Computed properties of GdCuO3 (R-3c)

The starting structure is a calculated one from the Alexandria database (agm002177134).

How was it computed?
PBEsol: plane-wave DFT (our DFT code), gave the structure
SevenNet-0: machine-learned potential, relaxed for itself
r2SCAN: meta-GGA DFT (VASP), relaxed for itself

Computing times, on virtual CPUs of a shared AMD EPYC server
Method | k-points | One run
PBEsol (our DFT code) | 7×7×7 | 1.8 min on 1 CPU
r2SCAN (VASP) | 7×7×7 | not given
OFR2 (VASP) | 7×7×7 | not given
r2SCAN+SOC (VASP) | 7×7×7 | not given
HSE06 (our DFT code) | 7×7×7 | 8.5 min on 12 CPUs
SevenNet-0 | n/a | under 1 s on 1 CPU
PBEsol+DMFT (w2dynamics) | 10×10×10 | not given
One run is the wall time to compute the 10-atom cell from scratch, at fixed geometry with those k-points, plus any analysis of its bands, orbitals and charges, which differs between methods. DMFT's k-points and times are for primitive cells, which can have fewer atoms, and one run covers its bands and all the iterations of its loop.

PBEsol: Without U the 4f levels lie too near the Fermi level. r2SCAN: Without U the 4f levels lie too near the Fermi level. The density of states is a broadened average over interpolated bands, and can be 20% or more from the value at the Fermi level itself. Bulk GdCuO3 was computed with parallel spins. At its relaxed geometry under PBEsol, the lower of two antiparallel starts ends within 15 meV per magnetic atom, so the true order is left open.

Where are the atoms?
The crystal is trigonal (R-3c). Its primitive cell in POSCAR format:
GdCuO3
1.0
2.7176 1.569 4.1747
-2.7176 1.569 4.1747
0 -3.138 4.1747
O Cu Gd
6 2 2
Direct
0.6685 0.8315 0.25
0.3315 0.1685 0.75
0.25 0.6685 0.8315
0.75 0.3315 0.1685
0.8315 0.25 0.6685
0.1685 0.75 0.3315
0 0 0
0.5 0.5 0.5
0.25 0.25 0.25
0.75 0.75 0.75

What is known of its stability?
At 0 K, SevenNet-0 finds it unstable, with imaginary vibration at the zone centre (down to 44i cm⁻¹).

What does the calculation predict?
Formation energy (eV/atom): PBEsol gives −2.035, SevenNet-0 gives −1.966, r2SCAN gives −2.210
Spin moment per atom (μB): PBEsol gives 1.39, r2SCAN gives 1.39
Volume per atom (Å³): PBEsol gives 10.68, SevenNet-0 gives 11.17, r2SCAN gives 10.85
Density of states at E_F (states/eV per atom): PBEsol gives 0.25, r2SCAN gives 0.23

It has no band gap in PBEsol, and the states at the Fermi level are mainly O p and Cu d. It has none in HSE06 either. Dynamical mean-field theory (PBEsol+DMFT in w2dynamics; U = 9.4 eV and J = 0.98 eV on Cu d; a static U of 8 eV on O p; no 4f states) describes the paramagnet at 600 K. Such results depend on U and J, and some true Mott insulators stay metals. The paramagnet is a Fermi liquid. It has a mass enhancement of 1.3 and no large unscreened d moment.